Crystal record: SnPtS4 (P-4m2)

SnPtS4 was built from SnS2 (Fd-3m) by making a 2 + 2 superlattice of Sn and Ti (001) planes, then replacing Ti by Pt.

Method
Structure relaxed by r2SCAN in the program VASP. Also run on that structure: G0W0@PBEsol (VASP).

Computing times, on virtual CPUs of a shared Intel Xeon server
Method | k-points | One run
r2SCAN (VASP) | 5×5×3 | not given
r2SCAN (GPAW) | 5×5×3 | 33 min on 8 CPUs
TPSS (VASP) | 5×5×3 | not given
mBEEF (VASP) | 5×5×3 | not given
HSE06 (VASP) | 3×3×2 | not given
G0W0@PBEsol (VASP) | 2×2×1 | not given
evGW@r2SCAN (VASP) | 2×2×1 | not given
One run is the wall time to compute the 24-atom cell from scratch, at fixed geometry with those k-points, plus any analysis of its bands, orbitals and charges, which differs between methods.

The G0W0@PBEsol k-mesh misses a band edge, which was reached by a step of 0.36 eV along the r2SCAN bands. Spin-orbit coupling is left out of the properties listed below, though the crystal holds Pt. The formation energy's elemental references include the S8 molecule.

Properties
Band gap (eV): r2SCAN gives 1.59, G0W0@PBEsol gives 2.12
Formation energy (eV/atom): r2SCAN gives −0.497
Volume per atom (Å³): r2SCAN gives 22.05
Harmonic-mean electron mass (m_e): r2SCAN gives 0.592

In r2SCAN the gap is indirect; the valence edge is mainly S p; the conduction edge is mainly Pt d and S p. evGW@r2SCAN tends to overestimate gaps. The self-consistent evGW@r2SCAN in the program VASP gives a band gap of 2.49 eV.

Stability
At 0 K, the machine-learned potential PET-OMat-S finds no imaginary vibration at the zone centre.

Structure
The crystal is tetragonal (P-4m2). Its primitive cell in extended XYZ format, in Å:
24
Lattice="7.241 0 0 0 7.241 0 0 0 10.0932" pbc="T T T"
S 5.655 3.62 3.666
S 1.813 0 8.853
S 1.575 0 3.727
S 5.441 3.62 9
S 3.62 2.045 1.32
S 0 5.42 6.14
S 0 5.207 1.381
S 3.62 1.807 6.286
S 1.586 3.62 3.666
S 5.428 0 8.853
S 5.666 0 3.727
S 1.8 3.62 9
S 3.62 5.196 1.32
S 0 1.821 6.14
S 0 2.034 1.381
S 3.62 5.434 6.286
Pt 1.803 3.62 1.294
Pt 0 1.817 3.753
Pt 5.438 3.62 1.294
Pt 0 5.424 3.753
Sn 5.444 0 6.291
Sn 3.62 5.417 8.849
Sn 1.797 0 6.291
Sn 3.62 1.824 8.849